Crystal record: GeWS2Se2 (C2/m)

This crystal was built from SnMoS2Se2 (C2/m; itself made from SnS2 by substitution) by replacing Mo by W, then replacing Sn by Ge.

Our DFT code relaxed the cell in r2SCAN+rVV10, with our DFT code's soft PAW datasets, plane waves to 500 eV, Gaussian smearing of 0.1 eV. That geometry also served for the hybrid HSE06 (our DFT code) and LDA (VASP). A copy was also relaxed with rVV10 (our DFT code).

Computing times, on virtual CPUs of a shared AMD EPYC server
Method | k-points | One run
r2SCAN+rVV10 (our DFT code) | 10×7×10 | 1.8 min on 1 CPU
r2SCAN+rVV10 (VASP) | 10×7×10 | not given
rVV10 (our DFT code) | 10×7×10 | 84 s on 1 CPU
LDA (VASP) | 10×7×10 | not given
r2SCAN (our DFT code) | 10×7×10 | 65 s on 1 CPU
HLE17 (VASP) | 10×7×10 | not given
HSE06 (our DFT code) | 8×6×8 | 50 s on 6 CPUs
One run is the wall time to compute the 6-atom cell from scratch, at fixed geometry with those k-points, plus any analysis of its bands, orbitals and charges, which differs between methods.

A machine-learned potential finds that this structure, once disturbed, distorts and gains at least 32 meV per atom. The formation energy's elemental references include the S8 molecule. HSE06 tends to make a metal's bands too wide and its moments too large, so a GGA is often nearer to measurement. The density of states is a broadened average over interpolated bands, and can be 20% or more from the value at the Fermi level itself.

Property | Method and value
Formation energy (eV/atom) | r2SCAN+rVV10 gives −0.384, rVV10 gives −0.340
Volume per atom (Å³) | r2SCAN+rVV10 gives 21.36, rVV10 gives 22.16
Density of states at E_F (states/eV per atom) | r2SCAN+rVV10 gives 0.35, HSE06 gives 0.26, rVV10 gives 0.42, LDA gives 0.44
Highest phonon at Γ (cm⁻¹) | rVV10 gives 329

It has no band gap in r2SCAN+rVV10, and the states at the Fermi level are mainly W d and Se p. It has none in HSE06 either.

At 0 K, rVV10 finds it unstable, with imaginary vibration at the zone centre (down to 86i cm⁻¹).

The crystal is monoclinic (C2/m). Its primitive cell in extended XYZ format, in Å:
6
Lattice="0 3.4258 0 -2.7981 0 5.7089 3.7777 -1.7129 5.6599" pbc="T T T"
S 0.727 1.713 1.56
S 0.253 0 9.809
Se -0.564 0 4.588
Se 1.543 1.713 6.781
W 0 0 0
Ge -1.399 1.713 2.854